Computed properties of Tl4Au4Se2TeS (Imm2)

Tl4Au4Se2TeS was built from Rb2Au2SeTe (Amm2) by replacing 50% of the Te by S in an ordered pattern, then replacing Rb by Tl.

HSE06: hybrid DFT (our DFT code), gave the structure
r2SCAN: meta-GGA DFT (our DFT code), relaxed for itself
r2SCAN+SOC: meta-GGA DFT (our DFT code), relaxed for itself

Computing times, on virtual CPUs of a shared AMD EPYC server
Method | k-points | One run
HSE06 (our DFT code) | 3×3×3 | 2 min on 2 CPUs
r2SCAN (our DFT code) | 4×4×4 | 2.4 min on 1 CPU
r2SCAN+SOC (our DFT code) | 4×4×4 | 1.8 min on 4 CPUs
HISS (our DFT code) | 3×3×3 | 2.3 min on 2 CPUs
One run is the wall time to compute the 12-atom cell from scratch, at fixed geometry with those k-points, plus any analysis of its bands, orbitals and charges, which differs between methods. Semilocal runs correct the energies, forces and stresses of HSE06 (our DFT code) and HISS (our DFT code) for a coarse k-mesh, and a single run's time leaves them out.

A machine-learned potential finds that this structure, once disturbed, distorts and gains at least 17 meV per atom. The formation energy's elemental references include the S8 molecule. The HSE06 k-mesh is coarse, which can put its gap about 0.05 eV off.

Method | Band gap (eV) | Formation energy (eV/atom) | Volume per atom (Å³) | Harmonic-mean electron mass (m_e)
HSE06 | 0.96 | −0.269 | 31.07 | n/a
r2SCAN | 0.71 | −0.281 | 29.99 | 0.341
r2SCAN+SOC | 0.48 | −0.224 | 29.84 | 0.366

In HSE06 the gap is indirect. Local-orbital LDA in the program SIESTA disagrees on the volume per atom, giving 25.74 Å³. LDA in the program GPAW disagrees on the volume per atom, giving 26.29 Å³. The machine-learned potential SevenNet-0 has no result, as it relaxes the parent to another structure.

At 0 K, HSE06 finds it unstable, with imaginary vibration at the zone centre (down to 37i cm⁻¹).

The crystal is orthorhombic (Imm2). Its primitive cell in extended XYZ format, in Å:
12
Lattice="0 6.7057 0 0 0 -7.7538 -7.1719 3.3528 -3.8769" pbc="T T T"
Se -3.727 3.353 -2.781
Se -3.445 6.706 -6.658
Tl 0 0 -0.017
Tl 0 3.353 -3.545
Tl -3.704 3.353 -6.246
Tl -3.468 6.706 -2.369
S 0 0 -3.38
Te 0 3.353 -7.124
Au -5.486 3.353 -8.849
Au -5.233 6.706 -4.987
Au -1.938 3.353 -1.11
Au -1.686 6.706 -4.972